Relaxed structures: CuInW2O8

In CuInW2O8, every Cu atom was replaced by Li, Na or Ag. Each began in the structure of CuInW2O8, and the atoms and the lattice relaxed within its symmetry.

CuInW2O8 (P2), relaxed in PBEsol (VASP):
{"group": "P2", "cell": {"a": 4.787, "b": 5.8, "c": 4.997, "beta": 91.24}, "sites": [["Cu", "1d", 0.5, 0.6918, 0.5], ["In", "1c", 0.5, 0.336, 0], ["O", "2e", 0.2082, 0.8945, 0.688], ["O", "2e", 0.217, 0.1033, 0.1842], ["O", "2e", 0.2502, 0.3676, 0.6449], ["O", "2e", 0.2574, 0.6276, 0.153], ["W", "1a", 0, 0.821, 0], ["W", "1b", 0, 0.1652, 0.5]]}

NaInW2O8 (P2), held on the lattice of CuInW2O8, relaxed in PBEsol (VASP):
{"group": "P2", "cell": {"a": 4.787, "b": 5.8, "c": 4.997, "beta": 91.24}, "sites": [["In", "1c", 0.5, 0.3288, 0], ["Na", "1d", 0.5, 0.6897, 0.5], ["O", "2e", 0.198, 0.9074, 0.6965], ["O", "2e", 0.2251, 0.1017, 0.1907], ["O", "2e", 0.2486, 0.3691, 0.6461], ["O", "2e", 0.2496, 0.6178, 0.1334], ["W", "1a", 0, 0.8191, 0], ["W", "1b", 0, 0.1704, 0.5]]}
